Relaxed structures: LaAlGe

One point defect at a time was put into LaAlGe: Al vacancy; La vacancy; C interstitial. The perfect cell has 24 atoms. Its lattice was held, and the atoms relaxed.

LaAlGe (P-6m2), relaxed in rev-vdW-DF2 (CP2K):
{"group": "P-6m2", "cell": {"a": 4.329, "c": 4.404}, "sites": [["Al", "1d", "1/3", "2/3", 0.5], ["Ge", "1b", 0, 0, 0.5], ["La", "1e", "2/3", "1/3", 0]]}

A neutral Al vacancy in LaAlGe (P-6m2), 24-atom cell, relaxed in PBEsol (VASP):
{"group": "P-6m2", "cell": {"a": 8.571, "c": 8.603}, "sites": [["Al", "1b", 0, 0, 0.5], ["Al", "3j", 0.5045, 0.0089, 0], ["Al", "3k", 0.0003, 0.5002, 0.5], ["Ge", "1c", "1/3", "2/3", 0], ["Ge", "1d", "1/3", "2/3", 0.5], ["Ge", "3j", 0.3174, 0.1587, 0], ["Ge", "3k", 0.3325, 0.1663, 0.5], ["La", "2i", "2/3", "1/3", 0.2472], ["La", "6n", 0.1651, 0.3302, 0.2461]]}

A neutral Al vacancy in LaAlGe (P-6m2), 24-atom cell, relaxed in rev-vdW-DF2 (CP2K):
{"group": "P-6m2", "cell": {"a": 8.658, "c": 8.807}, "sites": [["Al", "1b", 0, 0, 0.5], ["Al", "3j", 0.5053, 0.0105, 0], ["Al", "3k", 0.5002, 0.0003, 0.5], ["Ge", "1c", "1/3", "2/3", 0], ["Ge", "1d", "1/3", "2/3", 0.5], ["Ge", "3j", 0.3117, 0.1559, 0], ["Ge", "3k", 0.3329, 0.1665, 0.5], ["La", "2i", "2/3", "1/3", 0.2467], ["La", "6n", 0.1658, 0.3315, 0.2471]]}

A neutral La vacancy in LaAlGe (P-6m2), 24-atom cell, relaxed in PBEsol (VASP):
{"group": "P-6m2", "cell": {"a": 8.571, "c": 8.603}, "sites": [["Al", "2h", "1/3", "2/3", 0.2507], ["Al", "6n", 0.3165, 0.1583, 0.1978], ["Ge", "2i", "2/3", "1/3", 0.2525], ["Ge", "6n", 0.1675, 0.3351, 0.2667], ["La", "1b", 0, 0, 0.5], ["La", "3j", 0.0097, 0.5049, 0], ["La", "3k", 0.5032, 0.0065, 0.5]]}

A neutral La vacancy in LaAlGe (P-6m2), 24-atom cell, relaxed in rev-vdW-DF2 (CP2K):
{"group": "P-6m2", "cell": {"a": 8.658, "c": 8.807}, "sites": [["Al", "2h", "1/3", "2/3", 0.2486], ["Al", "6n", 0.319, 0.1595, 0.2022], ["Ge", "2i", "2/3", "1/3", 0.2573], ["Ge", "6n", 0.1673, 0.3345, 0.2657], ["La", "1b", 0, 0, 0.5], ["La", "3j", 0.0091, 0.5045, 0], ["La", "3k", 0.5025, 0.0051, 0.5]]}

A neutral C interstitial in LaAlGe (P-6m2), 24-atom cell, relaxed in PBEsol (VASP):
{"group": "P-6m2", "cell": {"a": 8.571, "c": 8.603}, "sites": [["Al", "2i", "2/3", "1/3", 0.23], ["Al", "6n", 0.167, 0.3341, 0.2479], ["C", "1e", "2/3", "1/3", 0], ["Ge", "2g", 0, 0, 0.2533], ["Ge", "6n", 0.0048, 0.5024, 0.2657], ["La", "1c", "1/3", "2/3", 0], ["La", "1d", "1/3", "2/3", 0.5], ["La", "3j", 0.3366, 0.1683, 0], ["La", "3k", 0.3375, 0.1687, 0.5]]}

A neutral C interstitial in LaAlGe (P-6m2), 24-atom cell, relaxed in rev-vdW-DF2 (CP2K):
{"group": "P-6m2", "cell": {"a": 8.658, "c": 8.807}, "sites": [["Al", "2i", "2/3", "1/3", 0.224], ["Al", "6n", 0.1672, 0.3344, 0.2475], ["C", "1e", "2/3", "1/3", 0], ["Ge", "2g", 0, 0, 0.2549], ["Ge", "6n", 0.0042, 0.5021, 0.2657], ["La", "1c", "1/3", "2/3", 0], ["La", "1d", "1/3", "2/3", 0.5], ["La", "3j", 0.3326, 0.1663, 0], ["La", "3k", 0.338, 0.169, 0.5]]}
